Crystal record: Lu3InS (Pm-3m)

This crystal was modelled from Sc3InS (Pm-3m) by replacing Sc by Lu.

r2SCAN: meta-GGA DFT (our DFT code), gave the structure
PBEsol: plane-wave DFT (our DFT code), relaxed for itself

Computing times, on virtual CPUs of a shared AMD EPYC server
Method | k-points | One run
r2SCAN (our DFT code) | 8×8×8 | 28 s on 1 CPU
r2SCAN (VASP) | 8×8×8 | not given
PBEsol (our DFT code) | 8×8×8 | 22 s on 1 CPU
LAK (VASP) | 8×8×8 | not given
MS-PBEl (VASP) | 8×8×8 | not given
HSE06 (our DFT code) | 7×7×7 | 41 s on 6 CPUs
One run is the wall time to compute the 5-atom cell from scratch, at fixed geometry with those k-points, plus any analysis of its bands, orbitals and charges, which differs between methods.

A machine-learned potential finds that this structure, once disturbed, distorts and gains at least 60 meV per atom. The formation energy's elemental references include the S8 molecule. The plasma energy is the unscreened one, from the bands' slopes on the Fermi surface, which was sampled on a fine grid of its own, and not on the k-mesh. It is not the plasmon's energy, which is shifted by transitions between bands. Among metals that have been measured, Drude fits to optical data mostly come within 10% of such values for simple and noble metals. They are up to about 40% lower for transition metals and their compounds, and lower still for strongly correlated ones. The product ρλ of resistivity and mean free path follows from the Fermi surface alone, which was sampled on a fine grid of its own, and not on the k-mesh. It assumes one mean free path λ for all electrons, and gives neither ρ nor λ by itself. The smaller it is, the less resistivity a thin film's or wire's surfaces add. As a guide to real films it is rough: among metals that have been measured, fits to resistivity against thickness match it for some, and are larger for most, at times tenfold.

The crystal is cubic (Pm-3m). Its primitive cell in extended XYZ format, in Å:
5
Lattice="4.987 0 0 0 4.987 0 0 0 4.987" pbc="T T T"
S 2.493 2.493 2.493
Lu 0 2.493 2.493
Lu 2.493 0 2.493
Lu 2.493 2.493 0
In 0 0 0

At 0 K, PBEsol finds no imaginary vibration at the zone centre, though the machine-learned potential PET-MAD-S 1.6 finds it unstable, with imaginary vibration in a supercell of 40 atoms (down to 51i cm⁻¹).

Property | r2SCAN | PBEsol
Formation energy (eV/atom) | −0.919 | −0.835
Volume per atom (Å³) | 24.81 | 24.16
Drude plasma energy (mean over directions), in eV | 3.33 | 3.36
Resistivity times mean free path, ρλ (mean over directions), in 10⁻¹⁶ Ω m² | 22.7 | 22.2

It has no band gap in r2SCAN, and the states at the Fermi level are mainly Lu d. It has none in HSE06 either.